Relaxed structures: YTi2N3

Hydrostatic pressure was applied to YTi2N3. The atoms and the lattice relaxed at each pressure.

YTi2N3 (I4/mmm), relaxed in LDA (VASP):
{"group": "I4/mmm", "cell": {"a": 3.144, "c": 13.082}, "sites": [["N", "2b", 0, 0, 0.5], ["N", "4e", 0, 0, 0.1763], ["Ti", "4e", 0, 0, 0.3283], ["Y", "2a", 0, 0, 0]]}

YTi2N3 (I4/mmm), relaxed in rMS-RPBEl (VASP):
{"group": "I4/mmm", "cell": {"a": 3.201, "c": 13.363}, "sites": [["N", "2b", 0, 0, 0.5], ["N", "4e", 0, 0, 0.1761], ["Ti", "4e", 0, 0, 0.3273], ["Y", "2a", 0, 0, 0]]}

YTi2N3 (I4/mmm), relaxed in revTPSS (VASP):
{"group": "I4/mmm", "cell": {"a": 3.187, "c": 13.286}, "sites": [["N", "2b", 0, 0, 0.5], ["N", "4e", 0, 0, 0.1757], ["Ti", "4e", 0, 0, 0.3286], ["Y", "2a", 0, 0, 0]]}

YTi2N3 (I4/mmm), at 1.5 GPa, relaxed in r2SCAN (our DFT code):
{"group": "I4/mmm", "cell": {"a": 3.184, "c": 13.265}, "sites": [["N", "2b", 0, 0, 0.5], ["N", "4e", 0, 0, 0.1766], ["Ti", "4e", 0, 0, 0.3272], ["Y", "2a", 0, 0, 0]]}

YTi2N3 (I4/mmm), at 1.5 GPa, relaxed in PBEsol (our DFT code):
{"group": "I4/mmm", "cell": {"a": 3.16, "c": 13.149}, "sites": [["N", "2b", 0, 0, 0.5], ["N", "4e", 0, 0, 0.1763], ["Ti", "4e", 0, 0, 0.3281], ["Y", "2a", 0, 0, 0]]}

YTi2N3 (I4/mmm), at 1.5 GPa, relaxed in LDA (VASP):
{"group": "I4/mmm", "cell": {"a": 3.137, "c": 13.056}, "sites": [["N", "2b", 0, 0, 0.5], ["N", "4e", 0, 0, 0.1762], ["Ti", "4e", 0, 0, 0.3284], ["Y", "2a", 0, 0, 0]]}

YTi2N3 (I4/mmm), at 1.5 GPa, relaxed in rMS-RPBEl (VASP):
{"group": "I4/mmm", "cell": {"a": 3.194, "c": 13.329}, "sites": [["N", "2b", 0, 0, 0.5], ["N", "4e", 0, 0, 0.176], ["Ti", "4e", 0, 0, 0.3275], ["Y", "2a", 0, 0, 0]]}

YTi2N3 (I4/mmm), at 1.5 GPa, relaxed in revTPSS (VASP):
{"group": "I4/mmm", "cell": {"a": 3.18, "c": 13.257}, "sites": [["N", "2b", 0, 0, 0.5], ["N", "4e", 0, 0, 0.1757], ["Ti", "4e", 0, 0, 0.3287], ["Y", "2a", 0, 0, 0]]}

YTi2N3 (I4/mmm), at 1.5 GPa, relaxed in HSE06 (our DFT code):
{"group": "I4/mmm", "cell": {"a": 3.165, "c": 13.212}, "sites": [["N", "2b", 0, 0, 0.5], ["N", "4e", 0, 0, 0.1768], ["Ti", "4e", 0, 0, 0.327], ["Y", "2a", 0, 0, 0]]}

YTi2N3 (I4/mmm), at 3 GPa, relaxed in r2SCAN (our DFT code):
{"group": "I4/mmm", "cell": {"a": 3.177, "c": 13.234}, "sites": [["N", "2b", 0, 0, 0.5], ["N", "4e", 0, 0, 0.1765], ["Ti", "4e", 0, 0, 0.3274], ["Y", "2a", 0, 0, 0]]}

YTi2N3 (I4/mmm), at 3 GPa, relaxed in PBEsol (our DFT code):
{"group": "I4/mmm", "cell": {"a": 3.153, "c": 13.121}, "sites": [["N", "2b", 0, 0, 0.5], ["N", "4e", 0, 0, 0.1763], ["Ti", "4e", 0, 0, 0.3283], ["Y", "2a", 0, 0, 0]]}

YTi2N3 (I4/mmm), at 3 GPa, relaxed in LDA (VASP):
{"group": "I4/mmm", "cell": {"a": 3.131, "c": 13.03}, "sites": [["N", "2b", 0, 0, 0.5], ["N", "4e", 0, 0, 0.1762], ["Ti", "4e", 0, 0, 0.3286], ["Y", "2a", 0, 0, 0]]}

YTi2N3 (I4/mmm), at 3 GPa, relaxed in rMS-RPBEl (VASP):
{"group": "I4/mmm", "cell": {"a": 3.187, "c": 13.293}, "sites": [["N", "2b", 0, 0, 0.5], ["N", "4e", 0, 0, 0.176], ["Ti", "4e", 0, 0, 0.3278], ["Y", "2a", 0, 0, 0]]}

YTi2N3 (I4/mmm), at 3 GPa, relaxed in revTPSS (VASP):
{"group": "I4/mmm", "cell": {"a": 3.173, "c": 13.228}, "sites": [["N", "2b", 0, 0, 0.5], ["N", "4e", 0, 0, 0.1756], ["Ti", "4e", 0, 0, 0.3289], ["Y", "2a", 0, 0, 0]]}

YTi2N3 (I4/mmm), at 3 GPa, relaxed in HSE06 (our DFT code):
{"group": "I4/mmm", "cell": {"a": 3.158, "c": 13.181}, "sites": [["N", "2b", 0, 0, 0.5], ["N", "4e", 0, 0, 0.1767], ["Ti", "4e", 0, 0, 0.3272], ["Y", "2a", 0, 0, 0]]}

YTi2N3 (I4/mmm), at 4.5 GPa, relaxed in r2SCAN (our DFT code):
{"group": "I4/mmm", "cell": {"a": 3.17, "c": 13.205}, "sites": [["N", "2b", 0, 0, 0.5], ["N", "4e", 0, 0, 0.1764], ["Ti", "4e", 0, 0, 0.3276], ["Y", "2a", 0, 0, 0]]}

YTi2N3 (I4/mmm), at 4.5 GPa, relaxed in PBEsol (our DFT code):
{"group": "I4/mmm", "cell": {"a": 3.147, "c": 13.093}, "sites": [["N", "2b", 0, 0, 0.5], ["N", "4e", 0, 0, 0.1762], ["Ti", "4e", 0, 0, 0.3284], ["Y", "2a", 0, 0, 0]]}

YTi2N3 (I4/mmm), at 4.5 GPa, relaxed in LDA (VASP):
{"group": "I4/mmm", "cell": {"a": 3.125, "c": 13.005}, "sites": [["N", "2b", 0, 0, 0.5], ["N", "4e", 0, 0, 0.1761], ["Ti", "4e", 0, 0, 0.3287], ["Y", "2a", 0, 0, 0]]}

YTi2N3 (I4/mmm), at 4.5 GPa, relaxed in rMS-RPBEl (VASP):
{"group": "I4/mmm", "cell": {"a": 3.18, "c": 13.258}, "sites": [["N", "2b", 0, 0, 0.5], ["N", "4e", 0, 0, 0.1759], ["Ti", "4e", 0, 0, 0.328], ["Y", "2a", 0, 0, 0]]}

YTi2N3 (I4/mmm), at 4.5 GPa, relaxed in revTPSS (VASP):
{"group": "I4/mmm", "cell": {"a": 3.166, "c": 13.2}, "sites": [["N", "2b", 0, 0, 0.5], ["N", "4e", 0, 0, 0.1756], ["Ti", "4e", 0, 0, 0.329], ["Y", "2a", 0, 0, 0]]}

YTi2N3 (I4/mmm), at 4.5 GPa, relaxed in HSE06 (our DFT code):
{"group": "I4/mmm", "cell": {"a": 3.152, "c": 13.151}, "sites": [["N", "2b", 0, 0, 0.5], ["N", "4e", 0, 0, 0.1767], ["Ti", "4e", 0, 0, 0.3274], ["Y", "2a", 0, 0, 0]]}

YTi2N3 (I4/mmm), at 6 GPa, relaxed in r2SCAN (our DFT code):
{"group": "I4/mmm", "cell": {"a": 3.164, "c": 13.177}, "sites": [["N", "2b", 0, 0, 0.5], ["N", "4e", 0, 0, 0.1764], ["Ti", "4e", 0, 0, 0.3277], ["Y", "2a", 0, 0, 0]]}

YTi2N3 (I4/mmm), at 6 GPa, relaxed in PBEsol (our DFT code):
{"group": "I4/mmm", "cell": {"a": 3.14, "c": 13.067}, "sites": [["N", "2b", 0, 0, 0.5], ["N", "4e", 0, 0, 0.1762], ["Ti", "4e", 0, 0, 0.3286], ["Y", "2a", 0, 0, 0]]}

YTi2N3 (I4/mmm), at 6 GPa, relaxed in LDA (VASP):
{"group": "I4/mmm", "cell": {"a": 3.119, "c": 12.98}, "sites": [["N", "2b", 0, 0, 0.5], ["N", "4e", 0, 0, 0.1761], ["Ti", "4e", 0, 0, 0.3288], ["Y", "2a", 0, 0, 0]]}

YTi2N3 (I4/mmm), at 6 GPa, relaxed in rMS-RPBEl (VASP):
{"group": "I4/mmm", "cell": {"a": 3.173, "c": 13.224}, "sites": [["N", "2b", 0, 0, 0.5], ["N", "4e", 0, 0, 0.1759], ["Ti", "4e", 0, 0, 0.3283], ["Y", "2a", 0, 0, 0]]}

YTi2N3 (I4/mmm), at 6 GPa, relaxed in revTPSS (VASP):
{"group": "I4/mmm", "cell": {"a": 3.16, "c": 13.173}, "sites": [["N", "2b", 0, 0, 0.5], ["N", "4e", 0, 0, 0.1756], ["Ti", "4e", 0, 0, 0.3292], ["Y", "2a", 0, 0, 0]]}

YTi2N3 (I4/mmm), at 6 GPa, relaxed in HSE06 (our DFT code):
{"group": "I4/mmm", "cell": {"a": 3.146, "c": 13.122}, "sites": [["N", "2b", 0, 0, 0.5], ["N", "4e", 0, 0, 0.1766], ["Ti", "4e", 0, 0, 0.3276], ["Y", "2a", 0, 0, 0]]}
